HfSnS4 (P21)

The starting structure is that of HfO2 (P2_1/c), with O replaced by S and half of the Hf replaced by Sn in one ordered arrangement.

VASP relaxed the cell in PBEsol, with PBE PAW potentials (S, Sn_d, Hf_pv), a 450 eV cutoff, Gaussian smearing of 0.02 eV. That geometry also served for the hybrid HSE06@PBE (GPAW) and r2SCAN (VASP). A copy was also relaxed with the machine-learned potential PET-OMAD-S.

Computing times, on virtual CPUs of a shared server
Method | k-points | One run
PBEsol (VASP) | 4×4×4 | not given
r2SCAN (VASP) | 4×4×4 | not given
HSE06@PBE (GPAW) | 2×2×2 | 84 s on 2 CPUs
PET-OMAD-S | n/a | under 1 s on 1 CPU
One run is the wall time to compute the 12-atom cell from scratch, at fixed geometry with those k-points, plus any analysis of its bands, orbitals and charges, which differs between methods.

The formation energy's elemental references include the S8 molecule.

The crystal is monoclinic (P21). Its primitive cell in extended XYZ format, in Å:
12
Lattice="6.2645 0 0.0931 0 6.0559 0 -0.9807 0 6.6844" pbc="T T T"
S 1.975 4.684 4.52
S 3.308 1.656 2.258
S 2.596 1.594 5.38
S 2.687 4.622 1.398
S 0.422 1.756 1
S 4.862 4.784 5.778
S 5.664 4.268 2.544
S -0.38 1.24 4.234
Sn 4.622 3.135 0.495
Sn 0.662 0.107 6.283
Hf 1.304 2.731 3.176
Hf 3.98 5.759 3.601

Hf has 7 S at 2.45 to 2.94 Å; Sn has 6 S at 2.48 to 2.65 Å.

Property | Method and value
Band gap (eV) | PBEsol gives 0.78, HSE06@PBE gives 1.54, r2SCAN gives 1.05
Formation energy (eV/atom) | PBEsol gives −0.880, PET-OMAD-S gives −0.876
Volume per atom (Å³) | PBEsol gives 21.18, PET-OMAD-S gives 21.13
Bulk modulus (GPa) | PBEsol gives 81, PET-OMAD-S gives 79
Harmonic-mean hole mass (m_e) | PBEsol gives 1.13
Shear modulus (GPa) | PBEsol gives 30, PET-OMAD-S gives 32

In PBEsol the gap is indirect; the valence edge is mainly S p; the conduction edge is mainly S p and Sn s.

At 0 K, PBEsol finds no imaginary vibration at the zone centre.